Relaxed structures: PtSe

In PtSe, every Pt atom was replaced by Pd or Sn. Each began in the structure of PtSe, and the atoms and the lattice relaxed within its symmetry.

PtSe (R-3m), relaxed in r2SCAN+rVV10 (our DFT code):
{"group": "R-3m", "cell": {"a": 3.746, "c": 19.391}, "sites": [["Pt", "6c", 0, 0, 0.1256], ["Se", "6c", 0, 0, 0.4007]]}

PtSe (R-3m), relaxed in rVV10 (our DFT code):
{"group": "R-3m", "cell": {"a": 3.823, "c": 19.756}, "sites": [["Pt", "6c", 0, 0, 0.1253], ["Se", "6c", 0, 0, 0.3997]]}

PtSe (R-3m), relaxed in optB86b-vdW (VASP):
{"group": "R-3m", "cell": {"a": 3.77, "c": 19.327}, "sites": [["Pt", "6c", 0, 0, 0.1256], ["Se", "6c", 0, 0, 0.3994]]}

PtSe (R-3m), relaxed in optPBE-vdW (VASP):
{"group": "R-3m", "cell": {"a": 3.81, "c": 19.862}, "sites": [["Pt", "6c", 0, 0, 0.1261], ["Se", "6c", 0, 0, 0.4014]]}

PtSe (R-3m), relaxed in optB88-vdW (SIESTA):
{"group": "R-3m", "cell": {"a": 3.82, "c": 19.85}, "sites": [["Pt", "6c", 0, 0, 0.1279], ["Se", "6c", 0, 0, 0.4007]]}

PdSe (R-3m), relaxed in r2SCAN+rVV10 (our DFT code):
{"group": "R-3m", "cell": {"a": 3.761, "c": 18.929}, "sites": [["Pd", "6c", 0, 0, 0.1261], ["Se", "6c", 0, 0, 0.4002]]}

PdSe (R-3m), relaxed in rVV10 (our DFT code):
{"group": "R-3m", "cell": {"a": 3.828, "c": 19.378}, "sites": [["Pd", "6c", 0, 0, 0.1254], ["Se", "6c", 0, 0, 0.399]]}

PdSe (R-3m), relaxed in optB86b-vdW (VASP):
{"group": "R-3m", "cell": {"a": 3.775, "c": 18.872}, "sites": [["Pd", "6c", 0, 0, 0.1259], ["Se", "6c", 0, 0, 0.3988]]}

PdSe (R-3m), relaxed in optPBE-vdW (VASP):
{"group": "R-3m", "cell": {"a": 3.821, "c": 19.385}, "sites": [["Pd", "6c", 0, 0, 0.1262], ["Se", "6c", 0, 0, 0.4004]]}

PdSe (R-3m), relaxed in optB88-vdW (SIESTA):
{"group": "R-3m", "cell": {"a": 3.834, "c": 19.323}, "sites": [["Pd", "6c", 0, 0, 0.128], ["Se", "6c", 0, 0, 0.4001]]}

SnSe (R-3m), relaxed in r2SCAN+rVV10 (our DFT code):
{"group": "R-3m", "cell": {"a": 4.05, "c": 24.218}, "sites": [["Se", "6c", 0, 0, 0.3945], ["Sn", "6c", 0, 0, 0.1195]]}

SnSe (R-3m), relaxed in rVV10 (our DFT code):
{"group": "R-3m", "cell": {"a": 4.148, "c": 24.194}, "sites": [["Se", "6c", 0, 0, 0.3896], ["Sn", "6c", 0, 0, 0.1158]]}

SnSe (R-3m), relaxed in optB86b-vdW (VASP):
{"group": "R-3m", "cell": {"a": 4.08, "c": 23.873}, "sites": [["Se", "6c", 0, 0, 0.3913], ["Sn", "6c", 0, 0, 0.1182]]}

SnSe (R-3m), relaxed in optPBE-vdW (VASP):
{"group": "R-3m", "cell": {"a": 4.123, "c": 25.234}, "sites": [["Se", "6c", 0, 0, 0.3936], ["Sn", "6c", 0, 0, 0.1175]]}

SnSe (R-3m), relaxed in optB88-vdW (SIESTA):
{"group": "R-3m", "cell": {"a": 4.151, "c": 24.663}, "sites": [["Se", "6c", 0, 0, 0.3913], ["Sn", "6c", 0, 0, 0.1169]]}

PdSe (R-3m), held on the lattice of PtSe, relaxed in r2SCAN+rVV10 (our DFT code):
{"group": "R-3m", "cell": {"a": 3.747, "c": 19.387}, "sites": [["Pd", "6c", 0, 0, 0.1264], ["Se", "6c", 0, 0, 0.4011]]}

PdSe (R-3m), held on the lattice of PtSe, relaxed in rVV10 (our DFT code):
{"group": "R-3m", "cell": {"a": 3.823, "c": 19.755}, "sites": [["Pd", "6c", 0, 0, 0.1257], ["Se", "6c", 0, 0, 0.3998]]}

PdSe (R-3m), held on the lattice of PtSe, relaxed in optB86b-vdW (VASP):
{"group": "R-3m", "cell": {"a": 3.77, "c": 19.326}, "sites": [["Pd", "6c", 0, 0, 0.1263], ["Se", "6c", 0, 0, 0.4]]}

PdSe (R-3m), held on the lattice of PtSe, relaxed in optPBE-vdW (VASP):
{"group": "R-3m", "cell": {"a": 3.811, "c": 19.864}, "sites": [["Pd", "6c", 0, 0, 0.1265], ["Se", "6c", 0, 0, 0.4015]]}

PdSe (R-3m), held on the lattice of PtSe, relaxed in optB88-vdW (SIESTA):
{"group": "R-3m", "cell": {"a": 3.82, "c": 19.849}, "sites": [["Pd", "6c", 0, 0, 0.1284], ["Se", "6c", 0, 0, 0.4012]]}
